Relaxed structures: VSnPtS6

One point defect at a time was put into VSnPtS6: S vacancy (next to 2 Sn and 1 V); V interstitial. The perfect cell has 27 atoms. Its lattice was held, and the atoms relaxed.

A neutral S vacancy (next to 2 Sn and 1 V) in VSnPtS6 (Cm), 27-atom cell, spin-polarized, relaxed in rVV10:
26
Lattice="-1.9655 0 8.0452 6.3041 -5.3626 0.3455 6.3041 5.3626 0.3455" pbc="T T T"
Pt 0.073 0 0.021
Pt 6.316 -1.78 0.421
Pt 6.316 1.78 0.421
S 2.143 0 1.28
S 8.43 -1.765 1.671
S 8.43 1.765 1.671
S 5.353 0 1.841
S 5.656 -3.618 1.901
S 5.656 3.618 1.901
V 7.368 0 2.716
V 1.41 -1.688 2.842
V 1.41 1.688 2.842
S 3.642 -1.801 3.837
S 3.642 1.801 3.837
S 0.593 0 4.382
S 7.089 -1.655 4.511
S 7.089 1.655 4.511
Sn 2.902 -3.507 5.606
Sn 2.912 0 5.573
Sn 2.902 3.507 5.606
S 5.187 -3.54 7.008
S 5.117 0 6.997
S 5.187 3.54 7.008
S 2.198 -1.818 7.334
S 2.198 1.818 7.334
S 8.594 0 7.619

A neutral V interstitial in VSnPtS6 (Cm), 27-atom cell, spin-polarized, relaxed in rVV10:
28
Lattice="-1.9655 0 8.0452 6.3041 -5.3626 0.3455 6.3041 5.3626 0.3455" pbc="T T T"
Pt 0.025 -0.024 0.057
Pt 6.233 -1.788 0.427
Pt 6.33 1.811 0.403
S 2.11 -0.023 1.263
S 8.414 1.81 1.609
S 8.323 -1.788 1.687
S 5.599 -3.611 1.904
S 5.599 0.035 1.904
S 5.609 3.575 1.866
V 1.377 1.572 2.81
V 7.682 3.575 3.143
V 7.681 0.215 3.155
S 3.674 1.662 3.745
S 3.636 -1.788 3.821
S 9.978 0.126 4.09
S 0.562 -0.022 4.328
S 7.088 -1.788 4.74
S 6.866 1.809 4.674
Sn 3.234 3.575 5.298
Sn 2.839 -0.045 5.492
Sn 9.143 1.832 5.837
S 5.104 -3.556 6.979
S 5.104 -0.019 6.979
S 5.195 3.575 6.994
S 2.164 -1.788 7.312
V 6.858 -1.788 7.341
S 2.223 1.828 7.251
S 8.527 -0.041 7.596
